Crystal record: SrPbCuO3 (Imm2)

The starting structure is that of Sr2CuO3 (Immm), with half of the Sr replaced by Pb in one ordered arrangement.

Structure relaxed by PBEsol in the program VASP. Relaxed separately: the machine-learned potential MACE-MPA-0.

Computing times, on virtual CPUs of a shared server
Method | k-points | One run
PBEsol (VASP) | 11×11×11 | 4.2 min on 2 CPUs
MACE-MPA-0 | n/a | under 1 s on 1 CPU
One run is the wall time to compute the 6-atom cell from scratch, at fixed geometry with those k-points, plus any analysis of its bands, orbitals and charges, which differs between methods.

The density of states is a broadened average over interpolated bands, and can be 20% or more from the value at the Fermi level itself.

The crystal is orthorhombic (Imm2). Its primitive cell in extended XYZ format, in Å:
6
Lattice="-3.5117 0 0 0 3.9333 0 1.7558 -1.9666 -6.3188" pbc="T T T"
O -1.756 1.967 -6.299
O -1.756 0 -4.404
O 0 1.967 -1.936
Cu 0 1.967 -0.005
Sr 0 1.967 -4.442
Pb -1.756 0 -1.869

At 0 K, MACE-MPA-0 finds it unstable, with imaginary vibration at the zone centre (down to 77i cm⁻¹).

Property | Method and value
Formation energy (eV/atom) | PBEsol gives −1.542, MACE-MPA-0 gives −1.585
Volume per atom (Å³) | PBEsol gives 14.55, MACE-MPA-0 gives 15.26
Density of states at E_F (states/eV per atom) | PBEsol gives 0.13

It has no band gap in PBEsol, and the states at the Fermi level are mainly Cu d and O p.